Relaxed structures: CsLuCl2Br2

Hydrostatic pressure was applied to CsLuCl2Br2. The atoms and the lattice relaxed at each pressure.

CsLuCl2Br2 (R3m), at 0.5 GPa, relaxed in r2SCAN (VASP):
{"group": "R3m", "cell": {"a": 5.052, "c": 26.902}, "sites": [["Br", "3a", 0, 0, 0.4013], ["Br", "3a", 0, 0, 0.8553], ["Cl", "3a", 0, 0, 0.1493], ["Cl", "3a", 0, 0, 0.5969], ["Cs", "3a", 0, 0, 0.9954], ["Lu", "3a", 0, 0, 0.5018]]}

CsLuCl2Br2 (R3m), at 0.5 GPa, relaxed in PBEsol (GPAW):
{"group": "R3m", "cell": {"a": 4.988, "c": 26.531}, "sites": [["Br", "3a", 0, 0, 0.1447], ["Br", "3a", 0, 0, 0.5994], ["Cl", "3a", 0, 0, 0.4024], ["Cl", "3a", 0, 0, 0.8503], ["Cs", "3a", 0, 0, 0.0049], ["Lu", "3a", 0, 0, 0.4983]]}

CsLuCl2Br2 (R3m), at 1 GPa, relaxed in r2SCAN (VASP):
{"group": "R3m", "cell": {"a": 5.028, "c": 26.678}, "sites": [["Br", "3a", 0, 0, 0.4007], ["Br", "3a", 0, 0, 0.8558], ["Cl", "3a", 0, 0, 0.1487], ["Cl", "3a", 0, 0, 0.5976], ["Cs", "3a", 0, 0, 0.9956], ["Lu", "3a", 0, 0, 0.5017]]}

CsLuCl2Br2 (R3m), at 1 GPa, relaxed in PBEsol (GPAW):
{"group": "R3m", "cell": {"a": 4.966, "c": 26.311}, "sites": [["Br", "3a", 0, 0, 0.4], ["Br", "3a", 0, 0, 0.8557], ["Cl", "3a", 0, 0, 0.149], ["Cl", "3a", 0, 0, 0.5982], ["Cs", "3a", 0, 0, 0.9953], ["Lu", "3a", 0, 0, 0.5017]]}

CsLuCl2Br2 (R3m), at 1.5 GPa, relaxed in r2SCAN (VASP):
{"group": "R3m", "cell": {"a": 5.006, "c": 26.493}, "sites": [["Br", "3a", 0, 0, 0.4002], ["Br", "3a", 0, 0, 0.8562], ["Cl", "3a", 0, 0, 0.1481], ["Cl", "3a", 0, 0, 0.5981], ["Cs", "3a", 0, 0, 0.9957], ["Lu", "3a", 0, 0, 0.5017]]}

CsLuCl2Br2 (R3m), at 1.5 GPa, relaxed in PBEsol (GPAW):
{"group": "R3m", "cell": {"a": 4.945, "c": 26.109}, "sites": [["Br", "3a", 0, 0, 0.3995], ["Br", "3a", 0, 0, 0.8562], ["Cl", "3a", 0, 0, 0.1484], ["Cl", "3a", 0, 0, 0.5988], ["Cs", "3a", 0, 0, 0.9955], ["Lu", "3a", 0, 0, 0.5017]]}

CsLuCl2Br2 (R3m), at 2 GPa, relaxed in r2SCAN (VASP):
{"group": "R3m", "cell": {"a": 4.987, "c": 26.308}, "sites": [["Br", "3a", 0, 0, 0.1435], ["Br", "3a", 0, 0, 0.6002], ["Cl", "3a", 0, 0, 0.4014], ["Cl", "3a", 0, 0, 0.8525], ["Cs", "3a", 0, 0, 0.0042], ["Lu", "3a", 0, 0, 0.4983]]}

CsLuCl2Br2 (R3m), at 2 GPa, relaxed in PBEsol (GPAW):
{"group": "R3m", "cell": {"a": 4.927, "c": 25.919}, "sites": [["Br", "3a", 0, 0, 0.399], ["Br", "3a", 0, 0, 0.8565], ["Cl", "3a", 0, 0, 0.1478], ["Cl", "3a", 0, 0, 0.5994], ["Cs", "3a", 0, 0, 0.9956], ["Lu", "3a", 0, 0, 0.5017]]}
